Relaxed structures: CoNi2Si6

Films of CoNi2Si6 with (001) faces were cut to different thicknesses. Each has the bulk's composition, and bare surfaces. Indices refer to the conventional cell of the ordered crystal (Immm). On the cubic axes of the simpler crystal in which Co and Ni aren't told apart, (001) is of the type {110}. The in-plane lattice was held at the bulk's, and all atoms relaxed.

The (001) surface of CoNi2Si6 (Immm), 5.7 Å film, relaxed in PBEsol (Quantum ESPRESSO):
9
Lattice="5.3485 0 0 0 3.7776 0 0 0 16.7838" pbc="T T F"
Si 1.283 0 6.495
Si 4.066 0 6.495
Ni 2.674 1.889 6.523
Co 0 0 8.392
Si 1.317 1.889 8.392
Si 4.031 1.889 8.392
Si 1.283 0 10.289
Si 4.066 0 10.289
Ni 2.674 1.889 10.261

The (001) surface of CoNi2Si6 (Immm), 11.3 Å film, relaxed in PBEsol (Quantum ESPRESSO):
18
Lattice="5.3485 0 0 0 3.7776 0 0 0 22.4411" pbc="T T F"
Si 1.24 0 6.489
Si 4.108 0 6.489
Ni 2.674 1.889 6.484
Si 1.314 1.889 8.333
Si 4.035 1.889 8.333
Co 0 0 8.48
Ni 2.674 1.889 10.233
Si 1.339 0 10.288
Si 4.01 0 10.288
Ni 0 0 12.208
Si 1.336 1.889 12.153
Si 4.013 1.889 12.153
Co 2.674 1.889 13.961
Si 1.361 0 14.108
Si 3.988 0 14.108
Ni 0 0 15.958
Si 1.434 1.889 15.952
Si 3.914 1.889 15.952

The (001) surface of CoNi2Si6 (Immm), 17.0 Å film, relaxed in PBEsol (Quantum ESPRESSO):
27
Lattice="5.3485 0 0 0 3.7776 0 0 0 28.0983" pbc="T T F"
Si 1.24 0 6.487
Si 4.109 0 6.487
Ni 2.674 1.889 6.485
Si 1.32 1.889 8.34
Si 4.028 1.889 8.34
Co 0 0 8.473
Si 1.334 0 10.278
Si 4.014 0 10.278
Ni 2.674 1.889 10.27
Ni 0 0 12.185
Si 1.339 1.889 12.175
Si 4.01 1.889 12.175
Si 1.366 0 14.049
Si 3.983 0 14.049
Co 2.674 1.889 14.049
Ni 0 0 15.913
Si 1.339 1.889 15.923
Si 4.01 1.889 15.923
Si 1.334 0 17.821
Si 4.014 0 17.821
Ni 2.674 1.889 17.828
Co 0 0 19.625
Si 1.32 1.889 19.759
Si 4.028 1.889 19.759
Si 1.24 0 21.611
Si 4.109 0 21.611
Ni 2.674 1.889 21.614

The (001) surface of CoNi2Si6 (Immm), 22.6 Å film, relaxed in PBEsol (Quantum ESPRESSO):
36
Lattice="5.3485 0 0 0 3.7776 0 0 0 33.7556" pbc="T T F"
Si 1.239 0 6.475
Si 4.109 0 6.475
Ni 2.674 1.889 6.474
Si 1.32 1.889 8.327
Si 4.029 1.889 8.327
Co 0 0 8.464
Si 1.334 0 10.269
Si 4.014 0 10.269
Ni 2.674 1.889 10.253
Ni 0 0 12.184
Si 1.343 1.889 12.16
Si 4.006 1.889 12.16
Si 1.358 0 14.05
Si 3.991 0 14.05
Co 2.674 1.889 14.034
Si 1.345 1.889 15.906
Si 4.004 1.889 15.906
Ni 0 0 15.953
Si 1.329 0 17.849
Si 4.019 0 17.849
Ni 2.674 1.889 17.802
Co 0 0 19.721
Si 1.317 1.889 19.706
Si 4.032 1.889 19.706
Si 1.332 0 21.595
Si 4.017 0 21.595
Ni 2.674 1.889 21.571
Ni 0 0 23.503
Si 1.34 1.889 23.487
Si 4.008 1.889 23.487
Co 2.674 1.889 25.291
Si 1.354 0 25.429
Si 3.994 0 25.429
Ni 0 0 27.282
Si 1.435 1.889 27.281
Si 3.914 1.889 27.281
